Tetragonal GeSc2Te4 from first principles

This crystal was derived from GeIn2Te4 (I-4) by replacing In by Sc.

The geometry is from HSE06 (VASP, 500 eV cutoff) under symmetry constraints. Single-point runs followed with revTPSS (VASP). Values from r2SCAN (VASP) and the machine-learned potential PET-MAD-S 1.6 follow a separate relaxation.

Computing times, on virtual CPUs of a shared Intel Xeon server
Method | k-points | One run
HSE06 (VASP) | 3×3×3 | 5.8 min on 12 CPUs
r2SCAN (VASP) | 6×6×6 | 7.5 min on 2 CPUs
revTPSS (VASP) | 6×6×6 | 15 min on 2 CPUs
TASK (VASP) | 6×6×6 | 39 min on 2 CPUs
M06-2X (VASP) | 3×3×3 | 6.2 min on 8 CPUs
PET-MAD-S 1.6 | n/a | under 1 s on 1 CPU
One run is the wall time to compute the 7-atom cell from scratch, at fixed geometry with those k-points, plus any analysis of its bands, orbitals and charges, which differs between methods. Semilocal runs correct the energies, forces and stresses of HSE06 (VASP) for a coarse k-mesh, and a single run's time leaves them out.

Spin-orbit coupling is left out of the properties listed below, though the crystal holds Te. The HSE06 k-mesh is coarse, which can put its gap about 0.05 eV off.

The crystal is tetragonal, I-4 (No. 82), with a = 6.427 Å, c = 12.805 Å. Its sites are Ge 2b (0, 0, 1/2); Sc 2a (0, 0, 0), 2d (1/2, 0, 1/4); Te 8g (0.236, 0.255, 0.1320). Sc has 4 Te at 2.80 Å; Ge has 4 Te at 2.87 Å.

Property | Method and value
Band gap (eV) | HSE06 gives 0.90, r2SCAN gives 0.57, revTPSS gives 0.54
Formation energy (eV/atom) | HSE06 gives −0.766, r2SCAN gives −0.769, PET-MAD-S 1.6 gives −0.775
Volume per atom (Å³) | HSE06 gives 37.78, r2SCAN gives 37.49, PET-MAD-S 1.6 gives 37.56
Bulk modulus (GPa) | PET-MAD-S 1.6 gives 19
Harmonic-mean electron mass (m_e) | HSE06 gives 0.724, r2SCAN gives 0.772, revTPSS gives 0.769
Harmonic-mean hole mass (m_e) | HSE06 gives 0.64, r2SCAN gives 0.68, revTPSS gives 0.69

In HSE06 the gap is indirect; the conduction edge is mainly Sc d. M06-2X typically makes a semiconductor's gap 2.3 eV too wide. The hybrid M06-2X in the program VASP disagrees on the band gap, giving 2.58 eV.

At 0 K, PET-MAD-S 1.6 finds no imaginary vibration in a supercell of 56 atoms.